Relaxed structures from a DFT study of interstitial B in TeO2 (P41212)

They can include metastable forms and reference structures, such as a clean host or a free molecule. Learned potentials proposed many of the starting structures, and made any amorphous part.

A periodic cell (BO32Te16, charge +3), relaxed in r2SCAN:
49
Lattice="-9.6885 0 0 0 -9.6885 0 -4.8443 -4.8443 7.7035" pbc="T T T"
Te -4.647 -9.503 0.008
B -9.428 -7.482 0.368
O -8.658 -6.354 0.489
O -3.127 -6.081 0.522
O -7.898 -1.315 0.484
O -3.126 -1.247 0.518
O -8.988 -8.588 1.034
O -8.97 -3.676 1.415
O -4.243 -8.472 1.546
O -4.143 -3.651 1.473
Te -2.547 -2.354 1.914
Te -2.639 -7.123 2.019
Te -7.409 -2.419 2.009
O -10.976 -10.396 2.409
O -6.158 -10.413 2.478
Te -7.125 -7.239 2.477
O -11.024 -5.54 2.456
O -6.241 -5.54 2.695
O -8.567 -11.533 3.355
O -3.689 -11.503 3.363
O -8.678 -6.769 3.363
O -3.779 -6.587 3.426
Te -4.855 -9.937 3.747
Te -9.864 -9.867 3.817
Te -9.858 -5.013 3.831
Te -4.885 -4.896 3.998
O -6.628 -8.153 4.201
O -11.386 -3.662 4.301
O -11.399 -8.566 4.353
O -6.449 -3.545 4.509
O -10.367 -10.957 5.284
O -5.517 -10.776 5.297
O -10.362 -6.064 5.304
O -5.545 -5.978 5.382
Te -11.857 -12.262 5.754
Te -11.901 -7.455 5.797
Te -7.056 -12.106 5.867
Te -7.271 -7.238 5.85
O -13.3 -4.444 6.132
O -8.261 -8.978 6.308
O -13.167 -9.058 6.381
O -8.162 -13.731 6.51
O -5.973 -7.723 7.121
O -10.78 -12.802 7.18
O -10.717 -7.949 7.178
O -5.737 -12.588 7.294
Te -14.311 -5.231 7.514
Te -4.834 -9.449 7.622
Te -9.479 -9.526 7.684

A periodic cell (BO32Te16, charge +1), relaxed in r2SCAN:
49
Lattice="-9.6885 0 0 0 -9.6885 0 -4.8443 -4.8443 7.7035" pbc="T T T"
Te -4.715 -9.409 0.007
Te -4.74 -4.786 0.024
Te -9.449 -4.708 0.026
B -8.194 -9.549 0.176
O -3.086 -6.064 0.48
O -7.915 -6.025 0.485
O -7.798 -1.208 0.479
O -3.506 -1.352 0.598
O -8.457 -8.677 1.238
O -8.935 -3.552 1.413
O -4.066 -8.476 1.509
O -4.172 -3.759 1.514
Te -7.351 -7.158 1.921
Te -2.576 -7.05 2.006
Te -7.346 -2.269 2.006
Te -2.682 -2.299 1.988
O -11.077 -10.303 2.316
O -6.133 -10.317 2.511
O -11.042 -5.414 2.486
O -6.185 -5.354 2.549
O -8.694 -6.74 3.161
O -8.594 -11.384 3.296
O -3.79 -6.477 3.34
O -3.771 -11.488 3.441
Te -9.908 -9.782 3.72
Te -9.791 -5.008 3.841
Te -4.937 -4.783 3.777
Te -4.974 -9.796 3.897
O -11.502 -8.44 4.278
O -6.638 -3.458 4.251
O -6.569 -8.442 4.373
O -11.258 -3.639 4.421
O -10.406 -10.796 5.201
O -10.272 -6.152 5.26
O -5.582 -10.827 5.357
O -5.505 -5.786 5.362
Te -7.173 -12.132 5.737
Te -7.298 -7.532 5.836
Te -11.91 -7.392 5.791
Te -11.865 -12.287 5.879
O -8.361 -9.1 6.338
O -13.227 -8.984 6.291
O -8.322 -4.128 6.337
O -12.581 -4.311 6.62
O -5.806 -12.898 6.893
O -10.524 -12.463 7.221
O -10.754 -8.018 7.151
O -6.001 -7.856 7.173
Te -5.703 -5.14 7.274

A periodic cell (BO32Te16, charge -1), relaxed in r2SCAN:
49
Lattice="-9.6885 0 0 0 -9.6885 0 -4.8443 -4.8443 7.7035" pbc="T T T"
Te -4.615 -9.497 0.005
Te -4.671 -4.786 0.045
O -8.048 -6.312 0.277
O -7.853 -1.191 0.439
Te -0.877 -9.188 0.461
O -3.103 -1.237 0.547
O -3.051 -6.067 0.571
O -8.841 -3.624 1.331
O -4.052 -3.64 1.436
O -4.182 -8.458 1.517
Te -7.671 -7.727 1.485
O -9.643 -8.042 1.784
Te -2.583 -2.365 1.98
Te -7.343 -2.312 1.953
Te -2.563 -7.07 2.102
O -6.001 -5.35 2.34
O -6.133 -10.262 2.37
O -10.966 -10.311 2.538
O -10.901 -5.559 2.497
O -8.527 -11.375 3.251
O -3.765 -11.434 3.293
O -3.728 -6.478 3.468
O -8.493 -6.654 3.65
Te -4.991 -9.706 3.76
Te -5.037 -4.898 3.825
Te -9.819 -9.751 3.948
Te -9.624 -5.174 3.88
O -6.738 -3.516 4.186
O -6.569 -8.502 4.317
O -11.367 -3.591 4.251
O -11.352 -8.442 4.411
O -5.586 -10.826 5.148
O -10.368 -10.896 5.308
O -5.699 -5.986 5.25
O -10.388 -6.019 5.43
Te -11.934 -12.336 5.738
Te -7.081 -12.117 5.672
Te -7.106 -7.359 5.707
Te -11.918 -7.367 5.865
O -13.189 -9.074 6.247
O -8.416 -9.084 6.32
O -12.757 -4.443 6.398
O -8.161 -4.131 6.437
O -5.573 -12.718 6.68
O -5.904 -7.975 7.089
O -10.656 -12.694 7.156
O -10.828 -7.992 7.268
Te -14.366 -9.546 7.625
B -12.947 -14.415 7.697

A periodic cell (BO32Te16, charge -3), relaxed in r2SCAN:
49
Lattice="-9.6885 0 0 0 -9.6885 0 -4.8443 -4.8443 7.7035" pbc="T T T"
Te -4.852 -9.602 0.088
O -3.146 -1.208 0.498
O -8.097 -1.012 0.633
O -7.946 -6.016 0.719
O -3.915 -3.737 1.31
O -9.077 -3.487 1.323
B -9.61 -8.182 1.41
O -4.317 -8.558 1.474
Te -1.727 -7.079 1.484
Te -7.496 -2.29 1.896
Te -2.586 -2.338 1.89
Te -7.049 -6.904 2.148
O -8.603 -8.342 2.214
O -5.806 -5.36 2.296
O -11.026 -10.386 2.519
O -6.175 -10.432 2.495
O -10.576 -5.498 2.514
O -8.645 -11.503 3.312
O -3.756 -11.52 3.296
O -3.379 -6.311 3.496
O -8.07 -6.217 3.618
Te -5.011 -9.873 3.849
Te -4.649 -5.036 3.856
Te -9.938 -9.884 3.967
Te -9.669 -4.879 4.027
O -6.764 -3.695 4.269
O -6.668 -8.599 4.375
O -11.445 -8.595 4.486
O -11.522 -3.789 4.456
O -5.504 -6.254 5.061
O -10.273 -6.185 5.23
O -10.515 -11.099 5.31
O -5.549 -10.987 5.274
Te -7.357 -12.275 5.622
Te -7.161 -7.385 5.731
Te -11.996 -7.297 5.746
Te -12.124 -12.347 5.826
O -8.719 -8.713 6.115
O -13.459 -4.321 6.168
O -8.714 -4.155 6.243
O -13.28 -8.973 6.271
O -6.329 -13.038 7.024
O -6.134 -8.16 7.151
O -11.119 -12.908 7.302
O -11.055 -7.668 7.305
O -8.381 -10.993 7.514
Te -9.579 -9.609 7.589
Te -4.951 -4.917 7.567
Te -14.378 -9.564 7.674

A periodic cell (BO32Te16, charge -2, atomic moments summing to 0.7 μB), relaxed in r2SCAN:
49
Lattice="-9.6885 0 0 0 -9.6885 0 -4.8443 -4.8443 7.7035" pbc="T T T"
Te -4.668 -9.476 0.006
Te -4.614 -4.789 0.049
O -8.2 -6.437 0.318
Te -0.806 -9.177 0.366
O -7.857 -1.168 0.417
O -2.942 -6.089 0.543
O -3.237 -1.205 0.631
O -8.811 -3.647 1.328
O -4.168 -8.4 1.479
Te -7.633 -7.811 1.506
O -3.998 -3.684 1.47
Te -7.377 -2.307 1.937
Te -2.58 -2.284 2.035
O -9.414 -8.325 2.138
Te -2.505 -7.134 2.065
O -6.002 -5.355 2.28
O -6.17 -10.223 2.419
O -10.734 -5.682 2.51
O -11.077 -10.248 2.594
O -8.623 -11.35 3.167
O -3.815 -11.442 3.345
O -3.686 -6.401 3.399
Te -5.006 -4.897 3.743
Te -5.026 -9.685 3.806
Te -9.831 -9.711 3.939
O -8.372 -6.57 3.957
Te -9.616 -5.153 3.963
O -6.857 -3.471 4.035
O -11.4 -3.545 4.201
O -6.567 -8.45 4.344
O -11.353 -8.388 4.422
O -5.668 -10.789 5.181
O -5.661 -5.976 5.184
O -10.435 -10.878 5.301
O -10.473 -5.963 5.476
Te -7.139 -12.171 5.6
Te -11.936 -12.294 5.724
Te -7.099 -7.261 5.703
Te -11.949 -7.377 5.897
O -13.173 -9.136 6.259
O -5.603 -12.938 6.383
O -8.362 -9.05 6.358
O -12.719 -4.426 6.368
O -8.211 -4.194 6.398
O -10.604 -12.662 7.08
O -5.819 -7.953 7.075
O -10.82 -8.019 7.262
Te -14.413 -9.528 7.623
B -12.957 -14.381 7.667

A periodic cell (BO32Te16, atomic moments summing to 0.7 μB), relaxed in r2SCAN:
49
Lattice="-9.6885 0 0 0 -9.6885 0 -4.8443 -4.8443 7.7035" pbc="T T T"
B -8.055 -9.573 0.258
Te -1.127 -9.265 0.31
O -3.038 -6.153 0.457
O -7.911 -6.063 0.451
O -7.936 -1.253 0.49
O -3.276 -1.309 0.588
O -8.288 -8.711 1.303
O -8.952 -3.612 1.442
O -4.168 -8.512 1.514
O -4.109 -3.747 1.451
Te -7.236 -7.047 1.93
Te -2.625 -7.143 2.013
Te -2.671 -2.398 2.004
Te -7.381 -2.325 2.01
O -6.124 -10.328 2.412
O -11 -5.471 2.447
O -11.082 -10.375 2.496
O -6.261 -5.243 2.456
O -8.617 -6.698 3.17
O -8.586 -11.376 3.302
O -3.943 -6.454 3.314
O -3.818 -11.525 3.385
Te -9.883 -9.791 3.838
Te -4.975 -9.751 3.774
Te -9.781 -5.043 3.811
Te -5.053 -4.892 3.862
O -6.778 -3.418 4.132
O -6.514 -8.365 4.287
O -11.472 -8.51 4.374
O -11.34 -3.702 4.421
O -5.666 -10.722 5.225
O -10.27 -6.172 5.239
O -10.385 -10.872 5.271
O -5.688 -5.911 5.312
Te -7.151 -12.056 5.638
Te -11.919 -7.404 5.825
Te -7.081 -7.369 5.789
Te -11.91 -12.356 5.885
O -8.353 -9.076 6.276
O -13.216 -8.987 6.301
O -8.247 -4.157 6.39
O -5.654 -12.792 6.555
O -12.649 -4.373 6.664
O -10.548 -12.586 7.196
O -10.764 -8 7.191
O -5.953 -7.966 7.173
Te -9.505 -9.623 7.649
Te -9.533 -14.325 7.672
Te -14.336 -9.546 7.702

A periodic cell (BO32Te16, charge +2, atomic moments summing to 0.7 μB), relaxed in r2SCAN:
49
Lattice="-9.6885 0 0 0 -9.6885 0 -4.8443 -4.8443 7.7035" pbc="T T T"
Te -4.675 -9.445 0.01
Te -4.762 -4.787 0.041
Te -9.466 -4.689 0.028
B -8.027 -9.531 0.287
O -3.11 -6.062 0.489
O -7.959 -6.016 0.511
O -7.9 -1.213 0.523
O -3.277 -1.299 0.556
O -8.414 -8.698 1.303
O -8.991 -3.534 1.434
O -4.096 -8.487 1.524
O -4.174 -3.715 1.49
Te -7.341 -7.107 1.952
Te -2.595 -7.048 2.008
Te -7.38 -2.307 2.031
Te -2.611 -2.303 2.006
O -11.057 -10.328 2.34
O -6.115 -10.361 2.47
O -11.04 -5.436 2.479
O -6.183 -5.303 2.507
O -8.667 -6.712 3.213
O -3.816 -6.454 3.337
O -3.753 -11.471 3.413
O -8.57 -11.393 3.362
Te -4.915 -4.742 3.72
Te -9.922 -9.791 3.754
Te -4.972 -9.802 3.85
Te -9.815 -5.007 3.848
O -6.631 -3.426 4.216
O -6.603 -8.468 4.325
O -11.506 -8.448 4.284
O -11.339 -3.675 4.425
O -10.445 -10.828 5.217
O -5.59 -10.822 5.331
O -10.285 -6.141 5.272
O -5.536 -5.725 5.332
Te -7.157 -12.081 5.69
Te -7.362 -7.597 5.794
Te -11.915 -7.399 5.798
Te -11.868 -12.288 5.878
O -8.379 -9.166 6.316
O -13.213 -8.983 6.314
O -8.222 -4.182 6.388
O -12.64 -4.33 6.696
O -5.809 -12.891 6.866
O -10.732 -7.999 7.149
O -6.028 -7.817 7.117
O -10.507 -12.543 7.184
Te -5.768 -5.119 7.172

A periodic cell (BO32Te16, charge -3), relaxed in r2SCAN:
49
Lattice="-9.6885 0 0 0 -9.6885 0 -4.8443 -4.8443 7.7035" pbc="T T T"
Te -4.754 -9.308 0.025
O -7.651 -6.175 0.027
Te -4.724 -4.723 0.144
B -8.222 -9.415 0.39
O -2.985 -5.933 0.567
O -8.019 -1.164 0.609
O -3.386 -1.155 0.588
O -8.786 -3.691 1.321
O -8.635 -8.607 1.436
O -4.051 -8.339 1.481
O -4.047 -3.563 1.467
Te -7.409 -6.896 1.831
Te -2.466 -7.082 1.982
Te -7.402 -2.311 1.987
Te -2.615 -2.145 1.955
O -5.983 -5.093 2.114
O -6.124 -10.366 2.423
O -11.095 -10.157 2.417
O -10.783 -5.649 2.591
O -8.625 -11.442 3.321
O -3.59 -6.415 3.33
O -3.716 -11.367 3.397
Te -9.875 -9.69 3.752
Te -5.088 -4.977 3.822
Te -5.131 -9.77 3.896
Te -9.69 -5.196 4.062
O -6.031 -6.538 4.245
O -11.424 -8.268 4.297
O -8.791 -7.096 4.313
O -6.759 -3.626 4.283
O -11.05 -3.616 4.44
O -6.875 -8.904 4.488
O -5.562 -11.04 5.234
O -10.533 -10.654 5.208
Te -7.39 -7.465 5.635
O -10.638 -5.903 5.565
Te -7.272 -12.204 5.719
Te -12.028 -7.375 5.845
Te -11.763 -12.227 5.907
O -13.252 -9.1 6.091
O -8.299 -4.257 6.309
O -8.516 -8.966 6.385
O -6.02 -12.788 7.041
O -10.161 -12.359 6.958
Te -5.459 -5.049 6.966
O -12.174 -13.813 7.113
O -5.814 -8.085 7.11
O -10.968 -7.996 7.281
Te -14.354 -9.54 7.582

A periodic cell (BO32Te16, charge +3), relaxed in HSE06:
49
Lattice="-9.6885 0 0 0 -9.6885 0 -4.8443 -4.8443 7.7035" pbc="T T T"
Te -4.633 -9.48 0.007
B -9.43 -7.469 0.361
O -8.667 -6.359 0.488
O -3.145 -6.075 0.534
O -7.894 -1.318 0.497
O -3.134 -1.233 0.527
O -8.999 -8.584 1.037
O -8.961 -3.678 1.401
O -4.236 -8.468 1.542
O -4.128 -3.639 1.454
Te -2.556 -2.341 1.905
Te -2.654 -7.105 2.021
Te -7.425 -2.417 2.013
O -10.98 -10.416 2.42
O -6.145 -10.444 2.481
Te -7.131 -7.244 2.51
O -11.03 -5.541 2.455
O -6.235 -5.557 2.704
O -8.568 -11.521 3.349
O -3.681 -11.502 3.362
O -8.688 -6.771 3.372
O -3.78 -6.575 3.424
Te -4.855 -9.967 3.742
Te -9.883 -9.878 3.816
Te -9.877 -5.027 3.825
Te -4.904 -4.911 4.002
O -6.632 -8.138 4.213
O -11.369 -3.665 4.302
O -11.399 -8.576 4.359
O -6.446 -3.536 4.513
O -10.386 -10.961 5.277
O -5.52 -10.774 5.29
O -10.384 -6.076 5.286
O -5.56 -5.982 5.379
Te -11.843 -12.273 5.744
Te -11.889 -7.469 5.797
Te -7.037 -12.105 5.874
Te -7.257 -7.238 5.859
O -13.288 -4.441 6.142
O -8.27 -8.96 6.304
O -13.157 -9.065 6.38
O -8.156 -13.718 6.513
O -5.966 -7.732 7.112
O -10.776 -12.81 7.161
O -10.722 -7.961 7.175
O -5.739 -12.575 7.297
Te -14.283 -5.211 7.518
Te -4.815 -9.442 7.614
Te -9.468 -9.511 7.678

A periodic cell (BO32Te16, charge +2, net moment 1 μB), relaxed in HSE06:
49
Lattice="-9.6885 0 0 0 -9.6885 0 -4.8443 -4.8443 7.7035" pbc="T T T"
Te -4.666 -9.429 0.009
Te -4.746 -4.772 0.036
Te -9.452 -4.678 0.027
B -8.026 -9.529 0.291
O -3.123 -6.06 0.499
O -7.975 -6.016 0.519
O -7.911 -1.212 0.525
O -3.286 -1.295 0.556
O -8.406 -8.699 1.301
O -8.977 -3.533 1.427
O -4.084 -8.483 1.518
O -4.169 -3.716 1.483
Te -7.359 -7.099 1.952
Te -2.605 -7.036 2.012
Te -7.398 -2.288 2.036
Te -2.63 -2.287 2.001
O -11.054 -10.345 2.347
O -6.118 -10.373 2.474
O -11.037 -5.445 2.482
O -6.181 -5.311 2.508
O -8.668 -6.706 3.21
O -3.815 -6.43 3.331
O -3.755 -11.459 3.408
O -8.576 -11.383 3.36
Te -4.928 -4.742 3.718
Te -9.929 -9.796 3.756
Te -4.991 -9.819 3.853
Te -9.83 -5.023 3.853
O -6.626 -3.43 4.213
O -11.495 -8.452 4.291
O -6.591 -8.468 4.329
O -11.327 -3.677 4.435
O -10.457 -10.834 5.205
O -5.601 -10.829 5.329
O -10.291 -6.146 5.269
O -5.54 -5.717 5.321
Te -7.142 -12.107 5.682
Te -7.335 -7.617 5.798
Te -11.903 -7.411 5.796
Te -11.855 -12.303 5.884
O -8.376 -9.161 6.318
O -13.213 -8.972 6.32
O -8.219 -4.175 6.397
O -12.644 -4.324 6.701
O -5.813 -12.895 6.869
O -10.734 -8.014 7.144
O -6.021 -7.822 7.118
Te -5.757 -5.109 7.15
O -10.505 -12.541 7.187

A periodic cell (BO32Te16, charge +1), relaxed in HSE06:
49
Lattice="-9.6885 0 0 0 -9.6885 0 -4.8443 -4.8443 7.7035" pbc="T T T"
Te -4.708 -9.395 0.007
Te -4.728 -4.769 0.022
Te -9.431 -4.694 0.025
B -8.196 -9.548 0.181
O -3.102 -6.061 0.49
O -7.931 -6.026 0.492
O -7.807 -1.207 0.481
O -3.508 -1.346 0.598
O -8.453 -8.679 1.237
O -8.919 -3.55 1.407
O -4.056 -8.471 1.5
O -4.168 -3.754 1.505
Te -7.372 -7.151 1.919
Te -2.587 -7.036 2.009
Te -2.697 -2.284 1.984
Te -7.365 -2.25 2.009
O -11.075 -10.321 2.324
O -6.132 -10.328 2.516
O -11.039 -5.424 2.487
O -6.184 -5.363 2.549
O -8.693 -6.737 3.163
O -8.597 -11.372 3.295
O -3.79 -6.454 3.335
O -3.77 -11.475 3.434
Te -9.919 -9.788 3.72
Te -9.808 -5.026 3.845
Te -4.954 -4.787 3.776
Te -4.99 -9.812 3.902
O -6.633 -3.459 4.246
O -11.491 -8.443 4.283
O -6.558 -8.442 4.379
O -11.246 -3.644 4.432
O -10.416 -10.801 5.191
O -10.281 -6.156 5.258
O -5.594 -10.831 5.355
O -5.51 -5.776 5.353
Te -7.157 -12.156 5.727
Te -7.271 -7.554 5.845
Te -11.898 -7.405 5.787
Te -11.849 -12.304 5.885
O -8.361 -9.093 6.339
O -13.223 -8.975 6.296
O -8.318 -4.123 6.346
O -12.585 -4.305 6.627
O -5.815 -12.898 6.895
O -10.755 -8.032 7.144
O -10.519 -12.464 7.223
O -5.993 -7.866 7.176
Te -5.688 -5.129 7.251

A periodic cell (BO32Te16, net moment 1 μB), relaxed in HSE06:
49
Lattice="-9.6885 0 0 0 -9.6885 0 -4.8443 -4.8443 7.7035" pbc="T T T"
B -8.052 -9.572 0.258
Te -1.122 -9.262 0.31
O -3.048 -6.153 0.468
O -7.926 -6.062 0.456
O -7.945 -1.253 0.488
O -3.282 -1.305 0.585
O -8.275 -8.714 1.298
O -4.098 -3.745 1.445
O -8.941 -3.61 1.433
O -4.158 -8.507 1.512
Te -7.254 -7.036 1.924
Te -2.648 -7.123 2.023
Te -2.686 -2.377 1.999
Te -7.399 -2.309 2.009
O -6.127 -10.342 2.416
O -11.08 -10.378 2.499
O -10.999 -5.484 2.452
O -6.262 -5.253 2.464
O -8.617 -6.693 3.167
O -8.591 -11.366 3.296
O -3.946 -6.436 3.312
O -3.816 -11.512 3.381
Te -9.899 -9.807 3.843
Te -4.992 -9.773 3.775
Te -9.799 -5.062 3.814
Te -5.06 -4.886 3.86
O -6.774 -3.418 4.131
O -6.5 -8.369 4.293
O -11.462 -8.51 4.377
O -11.324 -3.703 4.432
O -5.676 -10.729 5.225
O -10.277 -6.175 5.239
O -10.389 -10.876 5.271
O -5.704 -5.913 5.289
Te -7.141 -12.074 5.629
Te -11.901 -7.417 5.825
Te -7.064 -7.383 5.788
Te -11.894 -12.37 5.891
O -8.347 -9.067 6.285
O -13.212 -8.975 6.305
O -8.245 -4.145 6.396
O -5.658 -12.798 6.551
O -12.654 -4.369 6.664
O -10.546 -12.591 7.202
O -10.763 -8.014 7.189
O -5.949 -7.976 7.164
Te -9.488 -9.608 7.649
Te -9.517 -14.309 7.675
Te -14.322 -9.532 7.699

A periodic cell (BO32Te16, charge -1), relaxed in HSE06:
49
Lattice="-9.6885 0 0 0 -9.6885 0 -4.8443 -4.8443 7.7035" pbc="T T T"
B -8.087 -9.553 0.003
Te -4.605 -9.47 0.008
Te -4.659 -4.771 0.048
O -8.076 -6.314 0.288
O -7.852 -1.181 0.438
Te -0.877 -9.201 0.458
O -3.058 -6.06 0.584
O -3.122 -1.24 0.56
O -8.826 -3.615 1.314
O -4.048 -3.637 1.439
O -4.172 -8.452 1.513
Te -7.704 -7.728 1.474
O -9.651 -8.064 1.771
Te -7.353 -2.297 1.947
Te -2.604 -2.351 1.988
Te -2.564 -7.059 2.096
O -5.989 -5.364 2.341
O -6.136 -10.268 2.379
O -10.954 -10.321 2.544
O -10.898 -5.58 2.5
O -8.525 -11.368 3.236
O -3.766 -11.424 3.302
O -3.706 -6.471 3.462
O -8.506 -6.658 3.647
Te -5.001 -9.723 3.762
Te -5.045 -4.919 3.814
Te -9.829 -9.759 3.949
Te -9.636 -5.201 3.883
O -6.718 -3.516 4.194
O -6.547 -8.498 4.322
O -11.366 -3.584 4.258
O -11.342 -8.444 4.414
O -5.601 -10.823 5.154
O -5.708 -5.991 5.237
O -10.371 -10.892 5.306
O -10.407 -6.022 5.422
Te -11.918 -12.351 5.739
Te -7.086 -12.126 5.661
Te -7.09 -7.373 5.707
Te -11.896 -7.374 5.862
O -13.192 -9.063 6.243
O -8.406 -9.076 6.342
O -12.76 -4.43 6.401
O -8.165 -4.118 6.436
O -5.596 -12.717 6.692
O -10.646 -12.706 7.143
O -5.903 -7.973 7.088
O -10.824 -8.003 7.263
Te -14.352 -9.523 7.618

A periodic cell (BO32Te16, charge -2, net moment 1 μB), relaxed in HSE06:
49
Lattice="-9.6885 0 0 0 -9.6885 0 -4.8443 -4.8443 7.7035" pbc="T T T"
Te -4.657 -9.45 0.008
Te -4.597 -4.767 0.061
O -8.235 -6.434 0.343
Te -0.801 -9.152 0.365
O -7.879 -1.161 0.42
O -2.946 -6.071 0.569
O -3.238 -1.196 0.637
O -8.813 -3.639 1.317
O -4.154 -8.392 1.473
Te -7.65 -7.812 1.498
O -3.99 -3.667 1.474
Te -7.397 -2.292 1.927
Te -2.591 -2.257 2.042
O -9.4 -8.348 2.14
Te -2.506 -7.115 2.068
O -5.979 -5.373 2.27
O -6.17 -10.23 2.415
O -10.729 -5.708 2.523
O -11.071 -10.252 2.608
O -8.617 -11.342 3.161
O -3.814 -11.427 3.349
O -3.66 -6.388 3.399
Te -5.01 -4.917 3.725
Te -5.042 -9.707 3.802
Te -9.843 -9.724 3.949
O -8.37 -6.566 3.965
Te -9.622 -5.179 3.971
O -6.857 -3.478 4.023
O -11.404 -3.54 4.216
O -6.558 -8.457 4.345
O -11.344 -8.385 4.43
O -5.684 -10.802 5.172
O -5.669 -5.99 5.153
O -10.448 -10.882 5.304
O -10.483 -5.971 5.47
Te -7.147 -12.192 5.572
Te -11.929 -12.312 5.729
Te -7.079 -7.279 5.7
Te -11.923 -7.383 5.901
O -13.166 -9.127 6.263
O -5.623 -12.971 6.35
O -8.362 -9.04 6.375
O -12.722 -4.417 6.379
O -8.219 -4.185 6.391
O -10.598 -12.672 7.074
O -5.813 -7.954 7.061
O -10.815 -8.021 7.269
Te -14.396 -9.509 7.614
B -12.964 -14.365 7.681

A periodic cell (BO32Te16, charge -3), relaxed in HSE06:
49
Lattice="-9.6885 0 0 0 -9.6885 0 -4.8443 -4.8443 7.7035" pbc="T T T"
Te -4.753 -9.271 0.041
O -7.627 -6.246 0.026
Te -4.715 -4.688 0.131
B -8.244 -9.422 0.324
O -2.97 -5.887 0.572
O -7.989 -1.175 0.557
O -3.382 -1.099 0.605
O -8.775 -3.682 1.3
O -8.592 -8.611 1.393
O -4.049 -3.517 1.426
O -4.031 -8.299 1.472
Te -7.404 -6.988 1.799
Te -2.464 -7.048 1.961
Te -7.433 -2.297 1.971
Te -2.636 -2.1 1.958
O -5.94 -5.107 2.13
O -6.141 -10.373 2.435
O -11.124 -10.146 2.453
O -10.744 -5.671 2.615
O -8.654 -11.422 3.278
O -3.56 -6.383 3.316
O -3.744 -11.358 3.389
Te -9.897 -9.682 3.77
Te -5.078 -5.006 3.794
Te -5.167 -9.786 3.906
Te -9.714 -5.19 4.103
O -11.402 -8.274 4.323
O -8.757 -7.035 4.327
O -5.955 -6.559 4.303
O -6.749 -3.651 4.303
O -6.887 -8.892 4.463
O -11.055 -3.636 4.481
O -5.597 -11.037 5.247
O -10.504 -10.667 5.203
Te -7.376 -7.467 5.622
O -10.641 -5.931 5.58
Te -7.273 -12.239 5.713
Te -11.766 -12.237 5.925
Te -12.023 -7.394 5.854
O -13.245 -9.101 6.123
O -8.318 -4.259 6.315
O -8.556 -8.931 6.35
O -10.161 -12.353 6.962
Te -5.446 -5.015 6.995
O -12.183 -13.829 7.055
O -6.076 -12.789 7.082
O -5.856 -8.181 7.118
O -10.983 -8.017 7.288
Te -14.35 -9.551 7.593

A periodic cell (BO32Te16, charge +3), relaxed in DD-RSH-CAM:
49
Lattice="-9.6885 0 0 0 -9.6885 0 -4.8443 -4.8443 7.7035" pbc="T T T"
Te -4.584 -9.462 0.004
B -9.44 -7.453 0.344
O -8.708 -6.347 0.492
O -7.884 -1.286 0.542
O -3.161 -6.04 0.558
O -3.107 -1.205 0.563
O -9.017 -8.568 1.006
O -8.959 -3.657 1.369
O -4.113 -3.59 1.415
O -4.232 -8.452 1.519
Te -2.554 -2.332 1.903
Te -2.688 -7.08 2.013
Te -7.451 -2.41 2.017
O -6.145 -10.49 2.52
O -11.012 -10.434 2.453
Te -7.156 -7.233 2.546
O -11.064 -5.556 2.474
O -6.28 -5.56 2.753
O -8.599 -11.501 3.311
O -3.68 -11.518 3.344
O -8.718 -6.757 3.345
O -3.823 -6.553 3.384
Te -4.843 -10.026 3.738
Te -9.913 -9.897 3.821
Te -9.918 -5.062 3.829
Te -4.94 -4.931 3.995
O -6.641 -8.098 4.22
O -11.357 -3.697 4.326
O -11.402 -8.621 4.39
O -6.432 -3.546 4.54
O -10.401 -10.997 5.246
O -10.437 -6.126 5.246
O -5.501 -10.809 5.272
O -5.568 -5.974 5.372
Te -11.808 -12.303 5.749
Te -11.888 -7.503 5.794
Te -7.004 -12.113 5.875
Te -7.22 -7.226 5.864
O -13.257 -4.45 6.17
O -8.25 -8.911 6.327
O -13.145 -9.076 6.414
O -8.099 -13.69 6.562
O -10.718 -12.838 7.121
O -10.714 -7.968 7.145
O -5.94 -7.737 7.072
O -5.723 -12.542 7.266
Te -14.236 -5.203 7.528
Te -4.808 -9.44 7.612
Te -9.441 -9.468 7.668

A periodic cell (BO32Te16, charge +2, net moment 1 μB), relaxed in DD-RSH-CAM:
49
Lattice="-9.6885 0 0 0 -9.6885 0 -4.8443 -4.8443 7.7035" pbc="T T T"
Te -4.637 -9.409 0.01
Te -4.74 -4.758 0.048
Te -9.428 -4.662 0.03
B -7.993 -9.502 0.306
O -3.147 -6.024 0.542
O -7.991 -5.989 0.554
O -3.281 -1.261 0.584
O -7.902 -1.171 0.552
O -8.392 -8.659 1.289
O -8.966 -3.495 1.385
O -4.081 -8.454 1.494
O -4.181 -3.682 1.454
Te -7.38 -7.08 1.953
Te -2.64 -7.008 2.02
Te -7.418 -2.265 2.025
Te -2.654 -2.263 2.004
O -11.081 -10.37 2.382
O -6.148 -10.375 2.499
O -11.058 -5.464 2.508
O -6.197 -5.311 2.532
O -8.683 -6.701 3.187
O -8.591 -11.372 3.326
O -3.84 -6.395 3.316
O -3.79 -11.441 3.377
Te -4.951 -4.733 3.705
Te -9.956 -9.826 3.757
Te -5.019 -9.841 3.853
Te -9.851 -5.055 3.852
O -6.632 -3.444 4.227
O -11.486 -8.497 4.326
O -6.596 -8.509 4.359
O -11.302 -3.722 4.467
O -10.457 -10.882 5.173
O -10.305 -6.191 5.234
O -5.611 -10.861 5.3
O -5.532 -5.685 5.309
Te -7.12 -12.127 5.684
Te -7.341 -7.658 5.8
Te -11.881 -7.44 5.796
Te -11.815 -12.333 5.878
O -13.191 -8.967 6.346
O -8.371 -9.164 6.353
O -8.183 -4.17 6.429
O -12.598 -4.313 6.726
O -5.801 -12.913 6.834
O -10.461 -12.556 7.148
O -10.71 -8.031 7.112
O -6.01 -7.836 7.075
Te -5.741 -5.103 7.124
